Relaxed structures: Ca4AsS2Cl

In Ca4AsS2Cl, a fraction x of the S atoms was replaced by Se. Every composition used one cell of 8 atoms with 2 of these sites, and the atoms and the lattice relaxed.

Ca4AsS2Cl (I4/mmm), relaxed in WC (GPAW):
{"group": "I4/mmm", "cell": {"a": 5.718, "c": 11.564}, "sites": [["As", "2a", 0, 0, 0], ["Ca", "4c", 0, 0.5, 0], ["Ca", "4e", 0, 0, 0.2418], ["Cl", "2b", 0, 0, 0.5], ["S", "4d", 0, 0.5, 0.25]]}

Ca4AsS2Cl (I4/mmm), relaxed in LDA (CP2K):
{"group": "I4/mmm", "cell": {"a": 5.666, "c": 11.443}, "sites": [["As", "2a", 0, 0, 0], ["Ca", "4c", 0, 0.5, 0], ["Ca", "4e", 0, 0, 0.2418], ["Cl", "2b", 0, 0, 0.5], ["S", "4d", 0, 0.5, 0.25]]}

Ca4AsSeSCl (I-4m2), relaxed in PBEsol (our DFT code):
{"group": "I-4m2", "cell": {"a": 5.772, "c": 11.692}, "sites": [["As", "2a", 0, 0, 0], ["Ca", "4e", 0, 0, 0.24], ["Ca", "4f", 0, 0.5, 0.5063], ["Cl", "2b", 0, 0, 0.5], ["S", "2d", 0, 0.5, 0.75], ["Se", "2c", 0, 0.5, 0.25]]}

Ca4AsSeSCl (I-4m2), relaxed in WC (GPAW):
{"group": "I-4m2", "cell": {"a": 5.78, "c": 11.705}, "sites": [["As", "2a", 0, 0, 0], ["Ca", "4e", 0, 0, 0.2401], ["Ca", "4f", 0, 0.5, 0.5063], ["Cl", "2b", 0, 0, 0.5], ["S", "2d", 0, 0.5, 0.75], ["Se", "2c", 0, 0.5, 0.25]]}

Ca4AsSeSCl (I-4m2), relaxed in r2SCAN+D3(BJ) (our DFT code):
{"group": "I-4m2", "cell": {"a": 5.798, "c": 11.748}, "sites": [["As", "2a", 0, 0, 0], ["Ca", "4e", 0, 0, 0.2394], ["Ca", "4f", 0, 0.5, 0.5061], ["Cl", "2b", 0, 0, 0.5], ["S", "2d", 0, 0.5, 0.75], ["Se", "2c", 0, 0.5, 0.25]]}

Ca4AsSeSCl (I-4m2), relaxed in LDA (CP2K):
{"group": "I-4m2", "cell": {"a": 5.724, "c": 11.579}, "sites": [["As", "2a", 0, 0, 0], ["Ca", "4e", 0, 0, 0.2402], ["Ca", "4f", 0, 0.5, 0.5058], ["Cl", "2b", 0, 0, 0.5], ["S", "2d", 0, 0.5, 0.75], ["Se", "2c", 0, 0.5, 0.25]]}

Ca4AsSe2Cl (I4/mmm), relaxed in LDA (CP2K):
{"group": "I4/mmm", "cell": {"a": 5.78, "c": 11.723}, "sites": [["As", "2a", 0, 0, 0], ["Ca", "4c", 0, 0.5, 0], ["Ca", "4e", 0, 0, 0.2385], ["Cl", "2b", 0, 0, 0.5], ["Se", "4d", 0, 0.5, 0.25]]}
